Sr2Ir3Cu (R-3m)

This crystal was built from Sr2Ir3Rh (R-3m) by replacing Rh by Cu.

The DFT code relaxed the cell in PBEsol, with the DFT code's soft PAW datasets, plane waves to 420 eV, Gaussian smearing of 0.1 eV. A copy was also relaxed with the machine-learned potential PET-OMat-S.

Computing times, on virtual CPUs of a shared AMD EPYC server
Method | k-points | One run
PBEsol | 9×9×9 | 38 s on 1 CPU
r2SCAN | 9×9×9 | 72 s on 1 CPU
HSE06 | 7×7×7 | 40 s on 6 CPUs
HISS | 7×7×7 | 42 s on 6 CPUs
PET-OMat-S | n/a | under 1 s on 1 CPU
One run is the wall time to compute the 6-atom cell from scratch, at fixed geometry with those k-points, plus any analysis of its bands, orbitals and charges, which differs between methods.

The plasma energy is the unscreened one, from the bands' slopes on the Fermi surface, which was sampled on a fine grid of its own, and not on the k-mesh. It is not the plasmon's energy, which is shifted by transitions between bands. Among metals that have been measured, Drude fits to optical data mostly come within 10% of such values for simple and noble metals. They are up to about 40% lower for transition metals and their compounds, and lower still for strongly correlated ones. The mean over directions is a root mean square, and can be far from the value in any one direction: here the values in the basal plane and along c differ by a factor of up to 2.4. Spin-orbit coupling can matter with Ir: in tests on metals with 5d elements, it lowered the plasma energy by 5% typically and 17% at most. The resistivity is only the part that phonons cause in a perfect, ordered crystal, by the Boltzmann equation with harmonic phonons and no thermal expansion. In tests, half of 74 compounds measured 1.1 to 2 times r2SCAN's value, or 1.2 to 2.1 times PBEsol's, in part from their defects. A quarter measured more, carbides often several times as much, and a few about a third less than was computed. Spin-orbit coupling is left out, and can matter with Ir: in tests with Ta, W, Re, Ir and Pt, leaving it out put the resistivity 4 to 36% low. With a mean free path under about 3 nm a real metal's resistivity begins to saturate. That is left out, and may be why PBEsol puts titanium's and vanadium's about 25% high. Vanadium's is 60% high in r2SCAN, which makes its coupling too strong. The mean over directions is the inverse of the mean conductivity, and is near a polycrystal's value.

The crystal is trigonal (R-3m). Its primitive cell in extended XYZ format, in Å:
6
Lattice="2.6896 1.5528 4.378 -2.6896 1.5528 4.378 0 -3.1056 4.378" pbc="T T T"
Sr 0 0 4.949
Sr 0 0 8.185
Cu 0 0 0
Ir 0 -1.553 2.189
Ir 1.345 0.776 2.189
Ir -1.345 0.776 2.189

At 0 K, PBEsol finds no imaginary vibration in a supercell of 48 atoms.

Formation energy (eV/atom): PBEsol gives −0.171, PET-OMat-S gives −0.207
Volume per atom (Å³): PBEsol gives 18.28, PET-OMat-S gives 19.09
Resistivity from phonons at 300 K (mean over directions), in μΩ cm: PBEsol gives 95
Drude plasma energy (mean over directions), in eV: PBEsol gives 3.48

It has no band gap in PBEsol, and the states at the Fermi level are mainly Ir d. It has none in HSE06 or HISS either.